Tetragonal SrMg2SnGe from first principles

This crystal was modelled from SrMg2Sn2 (I4/mmm) by making a 2 + 2 superlattice of Sn and Ge (001) planes (on the ordered crystal's own axes).

How was it computed?
The geometry is from r2SCAN (VASP, 500 eV cutoff) under symmetry constraints. Values from the machine-learned potential PET-OMat-S follow a separate relaxation.

Computing times, on virtual CPUs of a shared Intel Xeon server
Method | k-points | One run
r2SCAN (VASP) | 7×7×3 | 3.2 min on 2 CPUs
PET-OMat-S | n/a | under 1 s on 1 CPU
One run is the wall time to compute the 10-atom cell from scratch, at fixed geometry with those k-points, plus any analysis of its bands, orbitals and charges, which differs between methods.

The density of states is a broadened average over interpolated bands, and can be 20% or more from the value at the Fermi level itself.

Where are the atoms?
data_SrMg2SnGe
_symmetry_space_group_name_H-M 'P4/mmm'
_symmetry_Int_Tables_number 123
_cell_length_a 4.626
_cell_length_b 4.626
_cell_length_c 11.978
_cell_angle_alpha 90
_cell_angle_beta 90
_cell_angle_gamma 90
loop_
_atom_site_label
_atom_site_fract_x
_atom_site_fract_y
_atom_site_fract_z
Mg1 0 0.5 0.2658
Sr1 0 0 0
Sr2 0.5 0.5 0.5
Ge1 0 0 0.3927
Sn1 0.5 0.5 0.1213

What does the calculation predict?
Method | Formation energy (eV/atom) | Volume per atom (Å³) | Bulk modulus (GPa) | Density of states within 0.4 eV of E_F (states/eV per atom)
r2SCAN | −0.512 | 25.63 | n/a | 0.32
PET-OMat-S | −0.436 | 26.21 | 40 | n/a

It has no band gap in r2SCAN.

What is known of its stability?
At 0 K, PET-OMat-S finds no imaginary vibration in a supercell of 40 atoms.